Relaxed structures: NbSTe

Sheets with different numbers of (0001) layers were taken from layered NbSTe, stacked as in the bulk. Indices refer to the conventional cell of the ordered crystal (R3m). Each sheet stands free in vacuum, and its atoms and in-plane lattice relaxed.

NbSTe (R3m), relaxed in PBE+D3(BJ) (GPAW):
{"group": "R3m", "cell": {"a": 3.457, "c": 19.018}, "sites": [["Nb", "3a", 0, 0, 0.9902], ["S", "3a", 0, 0, 0.5813], ["Te", "3a", 0, 0, 0.7598]]}

A sheet of NbSTe (R3m), 1 layer, relaxed in PBE+D3(BJ) (GPAW):
3
Lattice="3.4779 0 0 -1.7389 3.0119 0 0 0 16.3972" pbc="T T F"
S 1.739 1.004 6.513
Nb 0 2.008 7.931
Te 1.739 1.004 9.89

A sheet of NbSTe (R3m), 2 layers, relaxed in PBE+D3(BJ) (GPAW):
6
Lattice="3.4668 0 0 -1.7334 3.0023 0 0 0 22.7528" pbc="T T F"
S 1.733 1.001 6.496
Nb 0 2.002 7.921
Te 1.733 1.001 9.888
S 0 0 12.871
Nb 1.733 1.001 14.302
Te 0 0 16.255

A sheet of NbSTe (R3m), 4 layers, relaxed in PBE+D3(BJ) (GPAW):
12
Lattice="3.4614 0 0 -1.7307 2.9976 0 0 0 35.4639" pbc="T T F"
S 1.731 0.999 6.488
Nb 0 1.998 7.917
Te 1.731 0.999 9.885
S 0 0 12.857
Nb 1.731 0.999 14.292
Te 0 0 16.249
S 0 1.998 19.216
Nb 0 0 20.651
Te 0 1.998 22.608
S 1.731 0.999 25.582
Nb 0 1.998 27.017
Te 1.731 0.999 28.971
